Relaxed structures: GeSSe

In GeSSe, every Ge atom was replaced by Si, Zr or Sn. Each began in the structure of GeSSe, and the atoms and the lattice relaxed within its symmetry.

GeSSe (I212121), relaxed in PBE (VASP):
{"group": "I2_12_12_1", "cell": {"a": 5.804, "b": 6.063, "c": 9.385}, "sites": [["Ge", "4c", 0, 0.25, 0.3773], ["S", "4b", 0.25, 0.4638, 0.5], ["Se", "4a", 0.2436, 0, 0.25]]}

SiSSe (I212121), relaxed in PBE (VASP):
{"group": "I2_12_12_1", "cell": {"a": 5.697, "b": 5.939, "c": 8.981}, "sites": [["S", "4b", 0.25, 0.4537, 0.5], ["Se", "4a", 0.2326, 0, 0.25], ["Si", "4c", 0, 0.25, 0.3789]]}

ZrSSe (I212121), relaxed in PBE (VASP):
{"group": "I2_12_12_1", "cell": {"a": 6.158, "b": 6.318, "c": 10.807}, "sites": [["S", "4b", 0.25, 0.459, 0.5], ["Se", "4a", 0.2342, 0, 0.25], ["Zr", "4c", 0, 0.25, 0.3784]]}

SnSSe (I212121), relaxed in PBE (VASP):
{"group": "I2_12_12_1", "cell": {"a": 6.091, "b": 6.341, "c": 10.166}, "sites": [["S", "4b", 0.25, 0.4763, 0.5], ["Se", "4a", 0.2437, 0, 0.75], ["Sn", "4c", 0, 0.25, 0.3761]]}

SiSSe (I212121), held on the lattice of GeSSe, relaxed in PBE (VASP):
{"group": "I2_12_12_1", "cell": {"a": 5.804, "b": 6.063, "c": 9.384}, "sites": [["S", "4b", 0.25, 0.4411, 0.5], ["Se", "4a", 0.2195, 0, 0.25], ["Si", "4c", 0, 0.25, 0.3791]]}
